Relaxed structures: RhAl

In RhAl, every Al atom was replaced by Mg, Y or In. Each began in the structure of RhAl, and the atoms and the lattice relaxed within its symmetry.

RhAl (Pm-3m), relaxed in rev-vdW-DF2 (VASP):
{"group": "Pm-3m", "cell": {"a": 2.989}, "sites": [["Al", "1a", 0, 0, 0], ["Rh", "1b", 0.5, 0.5, 0.5]]}

RhMg (Pm-3m), relaxed in rev-vdW-DF2 (VASP):
{"group": "Pm-3m", "cell": {"a": 3.099}, "sites": [["Mg", "1a", 0, 0, 0], ["Rh", "1b", 0.5, 0.5, 0.5]]}

RhY (Pm-3m), relaxed in rev-vdW-DF2 (VASP):
{"group": "Pm-3m", "cell": {"a": 3.405}, "sites": [["Rh", "1b", 0.5, 0.5, 0.5], ["Y", "1a", 0, 0, 0]]}

RhIn (Pm-3m), relaxed in rev-vdW-DF2 (VASP):
{"group": "Pm-3m", "cell": {"a": 3.215}, "sites": [["In", "1a", 0, 0, 0], ["Rh", "1b", 0.5, 0.5, 0.5]]}

RhMg (Pm-3m), held on the lattice of RhAl, relaxed in PBEsol (our DFT code):
{"group": "Pm-3m", "cell": {"a": 2.972}, "sites": [["Mg", "1a", 0, 0, 0], ["Rh", "1b", 0.5, 0.5, 0.5]]}

RhMg (Pm-3m), held on the lattice of RhAl, relaxed in rev-vdW-DF2 (VASP):
{"group": "Pm-3m", "cell": {"a": 2.989}, "sites": [["Mg", "1a", 0, 0, 0], ["Rh", "1b", 0.5, 0.5, 0.5]]}
